Relaxed structures: In2Ag3Sn2

In In2Ag3Sn2, every Sn atom was replaced by Ge or Bi. Each began in the structure of In2Ag3Sn2, and the atoms and the lattice relaxed within its symmetry.

In2Ag3Bi2 (C2/m), held on the lattice of In2Ag3Sn2, relaxed in PBE (GPAW):
{"group": "C2/m", "cell": {"a": 5.841, "b": 3.431, "c": 15.981, "beta": 97.44}, "sites": [["Ag", "2d", 0, 0.5, 0.5], ["Ag", "4i", 0.0706, 0, 0.2063], ["Bi", "4i", 0.2146, 0, 0.6469], ["In", "4i", 0.1398, 0.5, 0.9242]]}
